Orthorhombic SrPbO2 from first principles

This crystal was derived from BaPbO2 (Pma2; itself made from PbO by substitution) by replacing Ba by Sr.

How was it computed?
PBEsol: plane-wave DFT (VASP), gave the structure
MACE-MPA-0: machine-learned potential, relaxed for itself
r2SCAN: meta-GGA DFT (VASP), at the PBEsol geometry

Computing times, on virtual CPUs of a shared server
Method | k-points | One run
PBEsol (VASP) | 5×4×4 | 81 s on 1 CPU
r2SCAN (VASP) | 5×4×4 | 2.3 min on 1 CPU
MACE-MPA-0 | n/a | under 1 s on 1 CPU
One run is the wall time to compute the 8-atom cell from scratch, at fixed geometry with those k-points, plus any analysis of its bands, orbitals and charges, which differs between methods.

Spin-orbit coupling is left out of the properties listed below, though the crystal holds Pb. In PBEsol, the conduction edge lies off the points of symmetry and was only roughly located, which at times puts the electron mass 10% or more off. In PBEsol, the valence edge lies off the points of symmetry and was only roughly located, which at times puts the hole mass 10% or more off.

Where are the atoms?
data_SrPbO2
_symmetry_space_group_name_H-M 'Pma2'
_symmetry_Int_Tables_number 28
_cell_length_a 5.062
_cell_length_b 5.327
_cell_length_c 5.156
_cell_angle_alpha 90
_cell_angle_beta 90
_cell_angle_gamma 90
loop_
_atom_site_label
_atom_site_fract_x
_atom_site_fract_y
_atom_site_fract_z
O1 0.75 0.2495 0.217
O2 0.25 0.3272 0.7596
Sr1 0.25 0.2552 0.2572
Pb1 0.25 0.7489 0.7661

Sr has 6 O at 2.54 to 2.70 Å; Pb has 5 O at 2.25 to 2.83 Å.

What does the calculation predict?
Property | Method and value
Band gap (eV) | PBEsol gives 1.14, r2SCAN gives 1.55
Formation energy (eV/atom) | PBEsol gives −1.975, MACE-MPA-0 gives −2.022
Volume per atom (Å³) | PBEsol gives 17.38, MACE-MPA-0 gives 18.51
Harmonic-mean electron mass (m_e) | PBEsol gives 0.232, r2SCAN gives 0.263
Harmonic-mean hole mass (m_e) | PBEsol gives 0.29, r2SCAN gives 0.33
Highest TO phonon at Γ (cm⁻¹) | PBEsol gives 327, MACE-MPA-0 gives 310

In PBEsol the gap is direct; the valence edge is mainly O p and Pb s; the conduction edge is mainly Pb p.

What is known of its stability?
At 0 K, PBEsol finds it unstable, with imaginary vibration at the zone centre (down to 116i cm⁻¹).